Relaxed structures from a DFT study of Si on Mo's site in MoS2 (R3m)

They can include metastable forms and reference structures, such as a clean host or a free molecule. Learned potentials proposed many of the starting structures, and made any amorphous part.

A periodic cell (Mo15S32Si, charge +2), relaxed in r2SCAN+rVV10:
48
Lattice="6.3508 -3.6667 -6.1949 0 7.3333 -6.1949 6.3508 3.6667 6.1949" pbc="T T T"
Si 6.351 3.246 -11.929
S 3.119 3.721 -7.705
S 6.351 3.718 -7.73
S 4.766 6.404 -7.736
S 7.937 6.403 -7.736
S 1.458 6.55 -7.499
S 11.244 6.55 -7.499
Mo 6.352 1.851 -6.228
Mo 4.752 4.59 -6.162
Mo 7.953 4.591 -6.163
Mo 3.25 7.307 -6.158
Mo 9.453 7.306 -6.159
Mo 1.557 4.534 -6.084
Mo 11.147 4.535 -6.084
S 6.353 -1.94 -4.908
S 4.784 0.883 -4.695
S 7.92 0.883 -4.697
S 3.193 3.625 -4.584
S 9.511 3.625 -4.584
S 6.352 3.652 -4.633
S 4.797 6.416 -4.595
S 7.907 6.415 -4.594
S 1.698 6.371 -4.46
S 11.005 6.371 -4.46
S 3.187 1.796 -1.601
S 6.351 1.826 -1.578
S 9.517 1.797 -1.601
S 4.778 4.598 -1.562
S 7.924 4.597 -1.562
S 1.62 4.704 -1.619
S 11.083 4.703 -1.619
S 3.232 7.389 -1.511
S 6.351 7.351 -1.498
Mo 1.58 2.834 -0.169
Mo 11.126 2.835 -0.167
Mo 6.353 0.014 0.012
Mo 4.76 2.746 -0.031
Mo 7.945 2.745 -0.031
Mo 3.192 5.512 -0.002
Mo 6.353 5.49 0.026
Mo 9.514 5.51 -0.002
S 3.13 1.86 1.487
S 6.352 1.859 1.547
S 9.576 1.86 1.487
S 4.752 4.548 1.556
S 7.952 4.547 1.556
S 6.352 7.252 1.651
S 6.352 5.71 4.456

A periodic cell (Mo15S32Si, charge +2, atomic moments summing to 1.7 μB), relaxed in r2SCAN+rVV10:
48
Lattice="6.3508 -3.6667 -6.1949 0 7.3333 -6.1949 6.3508 3.6667 6.1949" pbc="T T T"
S 4.766 0.951 -7.765
S 6.354 -1.821 -7.709
S 6.353 3.679 -7.735
S 1.553 6.433 -7.684
S 11.146 6.431 -7.696
Si 6.35 -3.656 -6.197
Mo 4.744 -0.852 -6.205
Mo 7.967 -0.854 -6.203
Mo 3.177 1.832 -6.196
Mo 6.355 1.835 -6.193
Mo 1.631 4.531 -6.189
Mo 11.077 4.527 -6.198
Mo 4.75 4.588 -6.19
Mo 7.959 4.588 -6.193
Mo 3.256 7.329 -6.195
S 6.353 -1.828 -4.704
S 1.565 6.43 -4.692
S 11.145 6.431 -4.706
S 4.763 0.945 -4.629
S 7.948 0.944 -4.628
S 3.189 3.653 -4.623
S 6.356 3.682 -4.648
S 9.522 3.655 -4.627
S 4.782 6.416 -4.62
S 7.931 6.413 -4.623
S 4.779 -0.926 -1.569
S 7.923 -0.929 -1.575
S 3.174 1.827 -1.558
S 6.354 1.832 -1.561
S 9.537 1.829 -1.563
S 1.595 4.614 -1.571
S 4.769 4.574 -1.559
S 7.942 4.577 -1.56
S 3.167 7.319 -1.57
S 6.357 7.333 -1.551
S 9.54 7.324 -1.564
Mo 6.355 0.005 0
Mo 9.445 -0.007 -0.012
Mo 4.759 2.741 -0.006
Mo 7.952 2.742 -0.008
Mo 3.181 5.498 -0.002
Mo 6.355 5.503 -0.009
S 3.175 1.837 1.55
S 9.538 1.832 1.543
S 6.351 7.331 1.547
S 6.357 1.839 1.552
S 4.773 4.576 1.551
S 7.937 4.575 1.551

A periodic cell (Mo15S32Si, charge -2), relaxed in r2SCAN+rVV10:
48
Lattice="6.3508 -3.6667 -6.1949 0 7.3333 -6.1949 6.3508 3.6667 6.1949" pbc="T T T"
S 6.351 3.667 -7.76
S 6.352 -1.854 -7.691
S 1.559 6.428 -7.681
S 11.145 6.427 -7.683
Mo 3.206 1.846 -6.214
Mo 6.351 1.83 -6.213
Mo 9.497 1.846 -6.213
Mo 4.764 4.582 -6.211
Mo 7.939 4.583 -6.212
Mo 6.352 7.304 -6.211
S 6.351 -1.854 -4.732
S 6.352 3.667 -4.661
S 1.556 6.428 -4.736
S 11.145 6.426 -4.736
S 4.771 0.936 -4.637
S 7.932 0.937 -4.637
S 3.199 3.656 -4.64
S 9.504 3.657 -4.64
S 4.777 6.407 -4.642
S 7.927 6.407 -4.643
S 4.776 -0.926 -1.582
S 7.928 -0.926 -1.582
S 3.182 1.832 -1.564
S 6.351 1.823 -1.562
S 9.52 1.833 -1.565
S 1.579 4.601 -1.592
S 4.754 4.587 -1.565
S 7.948 4.588 -1.565
S 11.124 4.601 -1.592
S 3.151 7.325 -1.59
S 6.352 7.328 -1.567
S 9.551 7.325 -1.59
Mo 3.244 0.006 -0.012
Mo 9.459 0.006 -0.014
Mo 1.63 2.806 -0.015
Mo 4.763 2.75 -0.017
Mo 7.939 2.75 -0.018
Mo 11.072 2.806 -0.015
Mo 6.351 5.501 -0.019
Mo 4.731 8.184 -0.018
Mo 7.971 8.184 -0.017
S 3.186 1.836 1.535
S 6.352 1.826 1.529
S 9.516 1.836 1.534
S 4.754 4.588 1.53
S 7.948 4.588 1.529
S 6.351 7.325 1.53
Si 6.35 3.671 6.181

A periodic cell (Mo15S32Si, charge -1, atomic moments summing to 0.9 μB), relaxed in r2SCAN+rVV10:
48
Lattice="6.3508 -3.6667 -6.1949 0 7.3333 -6.1949 6.3508 3.6667 6.1949" pbc="T T T"
S 4.773 0.945 -7.767
S 7.936 0.944 -7.767
S 3.202 3.657 -7.774
S 6.355 -1.832 -7.689
S 6.354 3.679 -7.74
S 1.551 6.424 -7.675
S 11.157 6.424 -7.676
Mo 4.737 -0.86 -6.2
Mo 3.201 1.848 -6.197
Mo 6.354 1.838 -6.196
Mo 9.508 1.849 -6.197
Mo 1.633 4.517 -6.197
Mo 4.755 4.59 -6.196
Mo 7.954 4.59 -6.196
Mo 6.354 7.307 -6.197
S 6.354 -1.838 -4.717
S 1.553 6.423 -4.718
S 11.155 6.423 -4.719
S 4.772 0.942 -4.627
S 7.937 0.942 -4.627
S 3.2 3.657 -4.619
S 6.354 3.68 -4.65
S 9.508 3.657 -4.619
S 4.775 6.413 -4.626
S 7.933 6.412 -4.626
S 4.777 -0.923 -1.571
S 7.931 -0.924 -1.571
S 3.184 1.833 -1.557
S 9.526 1.833 -1.557
S 7.949 4.589 -1.55
S 3.156 7.324 -1.579
S 6.354 1.828 -1.544
S 4.76 4.589 -1.55
S 6.354 7.33 -1.549
Mo 3.252 0.015 -0.003
Mo 9.455 0.013 -0.004
Mo 1.622 2.806 -0.005
Mo 4.758 2.753 -0.003
Mo 7.951 2.753 -0.004
Mo 6.354 5.504 -0.002
Mo 4.724 8.183 -0.003
Si 6.355 10.982 -0.006
S 6.355 1.83 1.539
S 9.525 1.835 1.549
S 4.759 4.588 1.548
S 7.95 4.588 1.547
S 6.354 7.331 1.544
S 3.184 1.836 1.55

A periodic cell (Mo15S32Si, charge +1, atomic moments summing to 0.9 μB), relaxed in r2SCAN+rVV10:
48
Lattice="6.3508 -3.6667 -6.1949 0 7.3333 -6.1949 6.3508 3.6667 6.1949" pbc="T T T"
Si 6.352 3.248 -12.021
S 3.139 3.709 -7.717
S 6.352 3.718 -7.727
S 9.565 3.711 -7.716
S 4.766 6.406 -7.732
S 7.94 6.406 -7.731
S 1.478 6.51 -7.528
S 11.229 6.514 -7.526
Mo 3.173 1.849 -6.194
Mo 9.531 1.85 -6.194
Mo 6.352 1.857 -6.221
Mo 4.749 4.594 -6.162
Mo 7.954 4.594 -6.161
Mo 3.252 7.333 -6.154
Mo 6.352 7.334 -6.178
Mo 9.451 7.334 -6.153
Mo 1.584 4.526 -6.098
Mo 11.12 4.527 -6.097
S 6.352 -1.948 -4.918
S 4.787 0.891 -4.685
S 7.917 0.889 -4.686
S 3.202 3.626 -4.581
S 9.501 3.626 -4.58
S 6.352 3.663 -4.631
S 4.792 6.417 -4.593
S 7.912 6.417 -4.592
S 1.682 6.371 -4.492
S 11.023 6.373 -4.491
S 0.001 2.023 -1.711
S 3.197 1.799 -1.592
S 6.352 1.823 -1.559
S 9.507 1.8 -1.59
S 4.775 4.602 -1.552
S 7.929 4.602 -1.552
S 1.612 4.696 -1.614
S 11.092 4.695 -1.614
S 6.351 7.344 -1.495
Mo 1.589 2.822 -0.148
Mo 11.114 2.823 -0.145
Mo 4.752 2.751 -0.022
Mo 7.951 2.751 -0.021
Mo 6.351 5.493 0.03
S 3.138 1.871 1.504
S 6.351 1.855 1.543
S 9.565 1.871 1.505
S 4.748 4.561 1.559
S 7.955 4.561 1.559
S 6.353 7.268 1.64

A periodic cell (Mo15S32Si, charge +1, atomic moments summing to 2.6 μB), relaxed in r2SCAN+rVV10:
48
Lattice="6.3508 -3.6667 -6.1949 0 7.3333 -6.1949 6.3508 3.6667 6.1949" pbc="T T T"
S 4.766 0.945 -7.769
S 3.194 3.658 -7.761
S 6.355 -1.829 -7.703
S 6.354 3.672 -7.742
S 1.563 6.435 -7.689
S 11.146 6.436 -7.69
Mo 4.735 -0.851 -6.2
Mo 3.183 1.833 -6.198
Mo 6.354 1.833 -6.196
Mo 1.624 4.532 -6.196
Mo 4.761 4.586 -6.194
Mo 7.947 4.586 -6.194
Mo 3.251 7.325 -6.196
Mo 9.458 7.325 -6.197
S 6.354 -1.838 -4.705
S 1.565 6.434 -4.701
S 11.142 6.433 -4.701
S 4.765 0.943 -4.625
S 7.945 0.944 -4.625
S 3.191 3.656 -4.63
S 6.354 3.672 -4.645
S 9.518 3.657 -4.63
S 4.783 6.413 -4.624
S 7.927 6.413 -4.624
S 4.784 -0.924 -1.57
S 7.926 -0.924 -1.57
S 3.177 1.835 -1.553
S 6.354 1.832 -1.565
S 9.531 1.836 -1.554
S 1.592 4.612 -1.575
S 4.766 4.577 -1.561
S 7.943 4.578 -1.56
S 3.164 7.325 -1.567
S 6.355 7.329 -1.554
Si 0.004 -0.002 -0.004
Mo 6.355 0.003 0
Mo 4.771 2.746 -0.005
Mo 7.937 2.746 -0.005
Mo 1.622 2.816 -0.005
Mo 3.174 5.5 -0.004
Mo 6.354 5.498 -0.009
Mo 4.733 8.198 -0.002
S 3.178 1.84 1.548
S 9.531 1.84 1.547
S 6.354 7.327 1.546
S 6.355 1.836 1.558
S 4.77 4.579 1.552
S 7.939 4.579 1.552

A periodic cell (Mo15S32Si, charge +1, atomic moments summing to 2.5 μB), relaxed in r2SCAN+rVV10:
48
Lattice="6.3508 -3.6667 -6.1949 0 7.3333 -6.1949 6.3508 3.6667 6.1949" pbc="T T T"
S 7.893 6.383 -7.781
S 3.173 3.676 -7.698
S 6.338 3.655 -7.733
S 4.743 6.383 -7.699
S 1.472 6.463 -7.496
Mo 3.19 1.806 -6.178
Mo 6.362 1.802 -6.203
Mo 7.956 4.56 -6.204
Mo 6.368 7.306 -6.175
Mo 1.642 4.517 -6.064
Mo 4.779 4.554 -6.144
Mo 3.247 7.285 -6.068
S 6.391 -1.973 -4.833
S 11.251 6.427 -4.838
S 4.787 0.87 -4.642
S 7.944 0.9 -4.641
S 3.239 3.581 -4.564
S 6.39 3.628 -4.633
S 9.531 3.642 -4.642
S 4.845 6.377 -4.563
S 7.976 6.387 -4.639
S 1.734 6.308 -4.484
S 9.502 1.832 -1.591
S 1.603 4.592 -1.584
S 11.104 4.621 -1.585
S 3.16 7.283 -1.584
S 3.198 1.763 -1.508
S 6.341 1.802 -1.546
S 4.784 4.548 -1.541
S 7.942 4.57 -1.545
S 6.409 7.316 -1.509
Si 12.435 0.14 -0.304
Mo 9.463 -0.034 -0.06
Mo 11.088 2.785 -0.061
Mo 4.777 2.717 0.023
Mo 7.941 2.724 -0.006
Mo 1.631 2.784 -0.035
Mo 3.18 5.475 -0.009
Mo 6.364 5.471 0.021
Mo 4.738 8.165 -0.04
S 9.55 1.804 1.514
S 3.171 1.837 1.585
S 6.374 1.809 1.573
S 7.951 4.542 1.569
S 4.764 4.56 1.565
S 6.327 7.301 1.583
S 4.702 2.688 4.542
S 6.355 5.564 4.542

A periodic cell (Mo15S32Si, atomic moments summing to 1.7 μB), relaxed in r2SCAN+rVV10:
48
Lattice="6.3508 -3.6667 -6.1949 0 7.3333 -6.1949 6.3508 3.6667 6.1949" pbc="T T T"
Si 6.324 3.335 -12.045
S 6.324 -1.638 -7.868
S 7.931 1.03 -7.791
S 3.124 3.733 -7.717
S 6.326 3.734 -7.724
S 9.531 3.735 -7.72
Mo 3.155 1.878 -6.184
Mo 6.328 1.876 -6.212
Mo 9.501 1.877 -6.188
Mo 4.732 4.62 -6.16
Mo 7.924 4.619 -6.161
Mo 1.56 4.555 -6.112
Mo 11.097 4.554 -6.112
Mo 3.227 7.348 -6.142
Mo 9.426 7.348 -6.14
S 6.327 -1.922 -4.871
S 4.76 0.929 -4.662
S 7.897 0.927 -4.665
S 3.174 3.664 -4.584
S 6.329 3.685 -4.626
S 9.481 3.662 -4.587
S 4.77 6.438 -4.585
S 7.883 6.437 -4.584
S 1.631 6.406 -4.513
S 11.022 6.404 -4.51
S 3.166 1.836 -1.565
S 9.486 1.838 -1.56
S 11.072 4.697 -1.593
S 4.743 -0.896 -1.534
S 7.912 -0.895 -1.535
S 6.328 1.852 -1.548
S 4.745 4.621 -1.544
S 7.911 4.621 -1.541
S 6.327 7.368 -1.503
S 1.46 -0.789 -1.333
S 11.2 -0.781 -1.328
Mo 1.571 2.847 -0.105
Mo 11.085 2.849 -0.102
Mo 6.328 0.022 0.026
Mo 4.74 2.779 -0.003
Mo 7.914 2.779 0
Mo 6.328 5.518 0.029
S 3.119 1.894 1.525
S 9.535 1.893 1.528
S 6.326 1.873 1.565
S 4.727 4.595 1.565
S 7.926 4.596 1.568
S 6.327 7.308 1.621

A periodic cell (Mo15S32Si, charge -1, atomic moments summing to 0.9 μB), relaxed in r2SCAN+rVV10:
48
Lattice="6.3508 -3.6667 -6.1949 0 7.3333 -6.1949 6.3508 3.6667 6.1949" pbc="T T T"
S 7.889 0.943 -7.765
S 6.288 3.702 -7.758
S 9.453 3.668 -7.807
S 6.3 -1.843 -7.622
Mo 4.71 -0.794 -6.193
Mo 7.956 -0.837 -6.171
Mo 3.153 1.883 -6.203
Mo 6.314 1.871 -6.202
Mo 9.466 1.875 -6.215
Mo 4.713 4.625 -6.199
Mo 7.897 4.617 -6.235
Si 6.519 -3.487 -6.005
S 11.181 6.484 -4.862
S 6.322 3.717 -4.662
S 9.486 3.715 -4.673
S 7.917 6.442 -4.677
S 6.312 -1.732 -4.617
S 4.726 0.998 -4.626
S 7.907 0.989 -4.626
S 3.154 3.69 -4.623
S 1.56 6.439 -4.606
S 4.741 6.456 -4.635
S 4.689 -0.875 -1.558
S 7.84 -0.902 -1.618
S 10.996 -0.927 -1.634
S 6.309 1.868 -1.569
S 9.514 1.884 -1.584
S 4.72 4.614 -1.564
S 7.913 4.622 -1.569
S 11.083 4.655 -1.579
S 6.335 7.35 -1.579
S 9.489 7.38 -1.569
S 3.141 1.868 -1.547
S 7.747 10.156 -1.391
Mo 9.426 -0.01 -0.11
Mo 4.705 8.216 -0.08
Mo 6.309 0.024 -0.02
Mo 3.174 0.065 0.029
Mo 4.732 2.786 -0.006
Mo 7.909 2.78 -0.029
Mo 6.317 5.528 -0.019
Mo 7.91 8.22 0.019
S 9.498 1.829 1.493
S 6.333 1.865 1.533
S 4.723 4.625 1.536
S 7.908 4.607 1.535
S 6.279 7.353 1.528
S 3.171 1.885 1.573

A periodic cell (Mo15S32Si, charge -1, atomic moments summing to 0.8 μB), relaxed in r2SCAN+rVV10:
48
Lattice="6.3508 -3.6667 -6.1949 0 7.3333 -6.1949 6.3508 3.6667 6.1949" pbc="T T T"
S 6.327 -1.659 -7.849
S 7.925 1.022 -7.787
S 3.142 3.724 -7.725
S 6.327 3.734 -7.721
S 9.513 3.725 -7.725
S 1.474 6.521 -7.541
S 11.183 6.523 -7.539
Mo 3.168 1.882 -6.184
Mo 6.327 1.879 -6.206
Mo 9.487 1.882 -6.185
Mo 4.73 4.62 -6.159
Mo 7.925 4.62 -6.159
Mo 6.327 7.338 -6.166
Mo 1.586 4.553 -6.119
Mo 11.068 4.553 -6.118
Si 12.678 7 -5.912
S 6.327 -1.932 -4.886
S 4.762 0.929 -4.656
S 7.893 0.928 -4.657
S 3.186 3.662 -4.581
S 6.328 3.691 -4.624
S 9.469 3.662 -4.58
S 4.765 6.44 -4.586
S 7.89 6.441 -4.585
S 1.632 6.406 -4.535
S 11.023 6.407 -4.533
S 3.177 1.838 -1.561
S 9.478 1.839 -1.56
S 11.08 4.688 -1.592
S 4.74 -0.893 -1.528
S 7.915 -0.893 -1.528
S 6.327 1.846 -1.532
S 4.741 4.626 -1.535
S 7.914 4.626 -1.534
S 6.327 7.372 -1.498
Mo 1.583 2.834 -0.091
Mo 11.071 2.834 -0.089
Mo 4.732 2.782 0.003
Mo 7.921 2.782 0.004
Mo 6.327 5.526 0.031
Mo 3.229 0.046 0.054
Mo 9.426 0.047 0.055
S 3.128 1.903 1.541
S 9.526 1.903 1.542
S 6.327 1.868 1.557
S 4.724 4.607 1.565
S 7.93 4.607 1.565
S 6.328 7.325 1.613

A periodic cell (Mo31S64Si, atomic moments summing to 1.7 μB), relaxed in r2SCAN+rVV10:
96
Lattice="-12.7017 0 0 -6.3508 -11 0 -6.3508 -3.6667 12.3898" pbc="T T T"
Mo -15.81 -11.001 0.039
Mo -12.701 -10.996 0.007
Mo -9.594 -11 0.04
Mo -12.702 -5.507 0.01
Mo -7.945 -2.736 0.014
Mo -4.755 -2.736 0.014
Mo -14.28 -2.799 0.067
Mo -11.123 -2.799 0.067
Si -12.703 -0.391 0.327
S -6.352 -9.309 1.276
S -15.916 -9.126 1.507
S -12.702 -9.148 1.547
S -9.488 -9.126 1.507
S -14.302 -6.425 1.55
S -11.102 -6.424 1.55
S -7.916 -6.426 1.514
S -4.785 -6.427 1.513
S -6.35 -3.673 1.549
S -12.702 -3.721 1.61
S -9.507 -3.689 1.586
S -3.195 -3.69 1.587
S -7.906 -0.918 1.588
S -4.796 -0.919 1.589
S -11.046 -0.952 1.671
S -1.657 -0.952 1.673
S -15.876 -10.985 4.65
S -12.702 -10.984 4.648
S -17.47 -8.24 4.644
S -14.293 -8.237 4.645
S -11.111 -8.236 4.645
S -7.934 -8.239 4.644
S -15.88 -5.489 4.646
S -12.702 -5.489 4.648
S -9.523 -5.489 4.646
S -6.351 -5.489 4.644
S -7.937 -2.736 4.648
S -4.765 -2.736 4.648
S -19.053 -10.987 4.65
S -9.527 -10.985 4.65
S -14.29 -2.743 4.651
S -11.114 -2.742 4.651
Mo -19.053 -12.822 6.202
Mo -15.876 -12.822 6.201
Mo -12.702 -12.818 6.204
Mo -9.527 -12.822 6.202
Mo -17.465 -10.07 6.203
Mo -14.29 -10.068 6.201
Mo -11.114 -10.068 6.202
Mo -7.938 -10.07 6.203
Mo -15.882 -7.321 6.2
Mo -12.702 -7.321 6.198
Mo -9.522 -7.321 6.2
Mo -6.351 -7.32 6.202
Mo -14.292 -4.575 6.202
Mo -11.111 -4.575 6.202
Mo -7.936 -4.571 6.2
Mo -4.766 -4.571 6.2
S -19.053 -10.989 7.757
S -15.877 -10.988 7.757
S -12.702 -10.981 7.753
S -9.527 -10.988 7.757
S -17.467 -8.237 7.758
S -14.291 -8.232 7.753
S -11.113 -8.232 7.753
S -7.937 -8.237 7.758
S -15.883 -5.486 7.759
S -12.702 -5.489 7.755
S -9.521 -5.486 7.758
S -6.351 -5.486 7.76
S -14.29 -2.741 7.755
S -11.114 -2.741 7.755
S -7.938 -2.738 7.756
S -4.764 -2.738 7.757
S -12.704 -12.648 10.682
S -22.213 -12.851 10.81
S -15.893 -12.851 10.81
S -19.052 -12.833 10.825
S -20.636 -10.069 10.829
S -17.468 -10.068 10.831
S -14.31 -9.986 10.771
S -11.093 -9.987 10.771
S -12.701 -7.289 10.836
S -9.497 -7.29 10.849
S -14.29 -4.582 10.841
S -11.113 -4.582 10.841
S -19.053 -7.324 10.869
S -15.906 -7.291 10.85
S -17.57 -4.47 11.041
S -7.829 -4.465 11.044
Mo -14.295 -11.833 12.262
Mo -11.109 -11.834 12.262
Mo -20.642 -11.909 12.372
Mo -17.464 -11.908 12.373
Mo -15.873 -9.145 12.382
Mo -12.701 -9.141 12.352
Mo -9.528 -9.145 12.381

A periodic cell (Mo31S64Si, charge -2), relaxed in r2SCAN+rVV10:
96
Lattice="-12.7017 0 0 -6.3508 -11 0 -6.3508 -3.6667 12.3898" pbc="T T T"
Mo -15.814 -10.992 0.004
Mo -9.592 -10.992 0.004
Mo -14.288 -8.25 0.005
Mo -11.116 -8.25 0.004
Mo -17.425 -8.2 0.005
Mo -7.98 -8.198 0.004
Mo -12.702 -5.503 0.004
Mo -9.502 -5.486 0.003
Mo -6.351 -5.505 0.002
Mo -3.201 -5.488 0.003
Mo -14.314 -2.812 0.004
Mo -11.09 -2.813 0.004
Mo -7.942 -2.749 0.002
Mo -4.762 -2.75 0.002
Si -12.7 -0.001 0.005
Mo -6.353 -0.029 0.003
S -6.354 -9.216 1.475
S -6.351 -3.669 1.549
S -11.156 -0.897 1.476
S -1.543 -0.891 1.473
S -15.871 -9.165 1.553
S -12.702 -9.175 1.552
S -9.534 -9.165 1.553
S -14.296 -6.414 1.552
S -11.107 -6.414 1.552
S -7.936 -6.402 1.574
S -4.766 -6.406 1.572
S -12.703 -3.676 1.553
S -9.511 -3.672 1.574
S -3.189 -3.673 1.57
S -7.929 -0.927 1.572
S -4.775 -0.926 1.57
S -19.053 -11.001 4.637
S -15.879 -11.003 4.636
S -12.701 -11.001 4.637
S -9.524 -11.002 4.636
S -17.466 -8.252 4.636
S -14.29 -8.251 4.636
S -11.113 -8.251 4.636
S -7.937 -8.252 4.636
S -15.877 -5.501 4.637
S -12.701 -5.5 4.636
S -9.526 -5.501 4.638
S -6.351 -5.5 4.639
S -7.938 -2.751 4.639
S -4.763 -2.751 4.639
S -14.289 -2.749 4.636
S -11.114 -2.749 4.637
Mo -17.466 -10.084 6.192
Mo -14.29 -10.085 6.191
Mo -11.114 -10.085 6.191
Mo -7.939 -10.084 6.192
Mo -15.878 -7.333 6.191
Mo -12.702 -7.335 6.19
Mo -9.526 -7.334 6.192
Mo -6.352 -7.334 6.192
Mo -14.291 -4.584 6.191
Mo -11.114 -4.584 6.192
Mo -7.939 -4.584 6.193
Mo -4.764 -4.584 6.193
Mo -12.702 -1.834 6.193
Mo -9.527 -1.834 6.193
Mo -6.352 -1.834 6.193
Mo -3.176 -1.834 6.192
S -19.053 -11.001 7.749
S -15.877 -11.001 7.748
S -12.702 -11.002 7.749
S -9.527 -11.001 7.748
S -17.465 -8.251 7.748
S -14.289 -8.251 7.746
S -11.114 -8.251 7.746
S -7.939 -8.251 7.749
S -15.879 -5.5 7.749
S -12.702 -5.502 7.746
S -14.29 -2.751 7.748
S -11.114 -2.751 7.749
S -9.525 -5.5 7.75
S -6.351 -5.501 7.751
S -7.939 -2.751 7.751
S -4.764 -2.751 7.751
S -22.22 -12.831 10.846
S -19.053 -12.841 10.847
S -15.885 -12.832 10.846
S -20.646 -10.082 10.847
S -17.458 -10.081 10.846
S -14.286 -10.071 10.823
S -11.116 -10.074 10.825
S -19.053 -7.344 10.846
S -15.863 -7.338 10.823
S -12.702 -7.335 10.845
S -9.537 -7.339 10.826
S -14.281 -4.592 10.825
S -11.124 -4.592 10.826
S -12.704 -12.884 10.925
S -17.508 -4.562 10.923
S -7.892 -4.557 10.927

A periodic cell (Mo31S64Si, charge -1, atomic moments summing to 0.9 μB), relaxed in r2SCAN+rVV10:
96
Lattice="-12.7017 0 0 -6.3508 -11 0 -6.3508 -3.6667 12.3898" pbc="T T T"
Mo -9.592 -10.994 0.001
Mo -14.295 -8.256 0.002
Mo -11.111 -8.255 0.001
Mo -7.98 -8.192 0
Mo -4.731 -8.189 0
Mo -12.703 -5.503 0.001
Mo -9.509 -5.492 0.001
Mo -6.35 -5.501 0
Mo -3.191 -5.493 0.001
Mo -14.313 -2.816 0.002
Mo -11.09 -2.82 0.002
Mo -7.943 -2.748 0.001
Mo -4.756 -2.747 0.001
Si -12.701 -0.022 0.001
Mo -9.457 -0.002 0.002
Mo -6.351 -0.021 0.001
S -15.879 -9.169 1.55
S -6.354 -9.2 1.474
S -6.35 -3.665 1.549
S -11.152 -0.904 1.477
S -1.545 -0.898 1.477
S -12.703 -9.174 1.55
S -9.53 -9.167 1.552
S -14.296 -6.419 1.551
S -11.109 -6.418 1.55
S -7.935 -6.399 1.569
S -4.767 -6.398 1.569
S -12.702 -3.679 1.553
S -9.511 -3.676 1.57
S -3.188 -3.675 1.569
S -7.926 -0.929 1.57
S -4.774 -0.927 1.569
S -19.053 -11.001 4.639
S -15.879 -11.002 4.638
S -12.702 -11.002 4.639
S -9.525 -11.002 4.638
S -17.467 -8.251 4.638
S -14.291 -8.252 4.638
S -11.113 -8.252 4.638
S -7.937 -8.252 4.638
S -15.878 -5.5 4.639
S -12.702 -5.5 4.638
S -9.525 -5.5 4.639
S -6.351 -5.5 4.64
S -7.938 -2.751 4.64
S -4.764 -2.751 4.641
S -14.29 -2.749 4.638
S -11.114 -2.749 4.638
Mo -17.465 -10.084 6.193
Mo -14.29 -10.086 6.192
Mo -11.114 -10.086 6.192
Mo -7.938 -10.084 6.194
Mo -15.878 -7.334 6.193
Mo -12.702 -7.334 6.191
Mo -9.525 -7.334 6.193
Mo -6.351 -7.334 6.194
Mo -14.29 -4.583 6.193
Mo -11.113 -4.583 6.193
Mo -7.938 -4.584 6.195
Mo -4.764 -4.584 6.195
Mo -12.702 -1.834 6.194
Mo -9.526 -1.835 6.194
Mo -6.351 -1.835 6.195
Mo -3.176 -1.835 6.194
S -19.053 -11.001 7.749
S -15.877 -11.001 7.749
S -12.702 -11.002 7.75
S -9.527 -11.001 7.749
S -17.465 -8.251 7.749
S -14.289 -8.251 7.746
S -11.114 -8.251 7.746
S -7.939 -8.251 7.749
S -15.878 -5.5 7.75
S -12.702 -5.501 7.746
S -9.525 -5.5 7.75
S -14.29 -2.751 7.749
S -11.114 -2.751 7.749
S -6.351 -5.501 7.751
S -7.939 -2.751 7.752
S -4.763 -2.751 7.752
S -22.229 -12.836 10.843
S -19.054 -12.84 10.843
S -15.882 -12.833 10.84
S -20.646 -10.085 10.842
S -17.46 -10.084 10.842
S -14.286 -10.065 10.822
S -11.117 -10.065 10.822
S -19.053 -7.346 10.84
S -15.863 -7.341 10.822
S -12.701 -7.331 10.843
S -9.539 -7.34 10.823
S -14.277 -4.595 10.823
S -11.124 -4.593 10.823
S -12.704 -12.864 10.915
S -17.504 -4.569 10.918
S -7.894 -4.562 10.918
